Relaxed structures: Si3C2Ge

Biaxial strain was applied to Si3C2Ge in the (001) plane. Positive strain is tensile. Indices refer to the conventional cell of the ordered crystal (I-4m2). The atoms and the rest of the lattice relaxed, so that the only stress is the imposed one.

Si3C2Ge (I-4m2), -1.5% biaxial strain in the (001) plane, relaxed in PBEsol (Quantum ESPRESSO):
{"group": "I-4m2", "cell": {"a": 3.204, "c": 15.001}, "sites": [["C", "4e", 0, 0, 0.3201], ["Ge", "2a", 0, 0, 0], ["Si", "2c", 0, 0.5, 0.25], ["Si", "4f", 0, 0.5, 0.6119]]}

Si3C2Ge (I-4m2), -3% biaxial strain in the (001) plane, relaxed in PBEsol (Quantum ESPRESSO):
{"group": "I-4m2", "cell": {"a": 3.155, "c": 15.221}, "sites": [["C", "4e", 0, 0, 0.3199], ["Ge", "2a", 0, 0, 0], ["Si", "2c", 0, 0.5, 0.25], ["Si", "4f", 0, 0.5, 0.6127]]}

Si3C2Ge (I-4m2), -4.5% biaxial strain in the (001) plane, relaxed in PBEsol (Quantum ESPRESSO):
{"group": "I-4m2", "cell": {"a": 3.106, "c": 15.532}, "sites": [["C", "4e", 0, 0, 0.3194], ["Ge", "2a", 0, 0, 0], ["Si", "2c", 0, 0.5, 0.25], ["Si", "4f", 0, 0.5, 0.614]]}

Si3C2Ge (I-4m2), -4.5% biaxial strain in the (001) plane, other dimensions held, relaxed in PBEsol (Quantum ESPRESSO):
{"group": "I-4m2", "cell": {"a": 3.106, "c": 14.842}, "sites": [["C", "4e", 0, 0, 0.3201], ["Ge", "2a", 0, 0, 0], ["Si", "2c", 0, 0.5, 0.25], ["Si", "4f", 0, 0.5, 0.6126]]}
